Trigonal AlGa4NSb4 from first principles

AlGa4NSb4 was modelled from InGa4NAs4 (R3m; itself made from GaAs by substitution) by replacing In by Al, then replacing As by Sb.

Method
r2SCAN: meta-GGA DFT (our DFT code), gave the structure
PBEsol: plane-wave DFT (our DFT code), relaxed for itself
PET-OMAD-S: machine-learned potential, relaxed for itself

Computing times, on virtual CPUs of a shared AMD EPYC server
Method | k-points | One run
r2SCAN (our DFT code) | 8×8×8 | 2.6 min on 1 CPU
r2SCAN (VASP) | 8×8×8 | not given
PBEsol (our DFT code) | 8×8×8 | 1.7 min on 1 CPU
MS1 (VASP) | 8×8×8 | not given
r2SCAN+SOC (our DFT code) | 8×8×8 | 2.1 min on 4 CPUs
HSE06 (our DFT code) | 8×8×8 | 88 s on 16 CPUs
PET-OMAD-S | n/a | under 1 s on 1 CPU
One run is the wall time to compute the 10-atom cell from scratch, at fixed geometry with those k-points, plus any analysis of its bands, orbitals and charges, which differs between methods.

A machine-learned potential finds that this structure, once disturbed, distorts and gains at least 172 meV per atom. The density of states is a broadened average over interpolated bands, and can be 20% or more from the value at the Fermi level itself.

Properties
Property | Method and value
Formation energy (eV/atom) | r2SCAN gives −0.039, PBEsol gives 0.038, PET-OMAD-S gives 0.021
Volume per atom (Å³) | r2SCAN gives 25.06, PBEsol gives 24.76, PET-OMAD-S gives 24.54
Density of states at E_F (states/eV per atom) | r2SCAN gives 0.10, PBEsol gives 0.14

It has no band gap in r2SCAN. It has none in HSE06 either.

Stability
At 0 K, PET-OMAD-S finds it unstable, with imaginary vibration at the zone centre (down to 125i cm⁻¹).

Structure
The crystal is trigonal (R3m). Its primitive cell in fractional coordinates:
a, b, c = 4.134, 4.134, 17.099 Å; α, β, γ = 90°, 96.94°, 60°
N 0.4982 0.7509 0.7474
Ga 0.9908 0.0046 0.9862
Ga 0.8002 0.5999 0.2003
Ga 0.61 0.195 0.415
Ga 0.4221 0.7889 0.6332
Sb 0.0947 0.9526 0.1421
Sb 0.904 0.548 0.356
Sb 0.7132 0.1434 0.5698
Sb 0.2858 0.3571 0.9286
Al 0.1808 0.4096 0.7712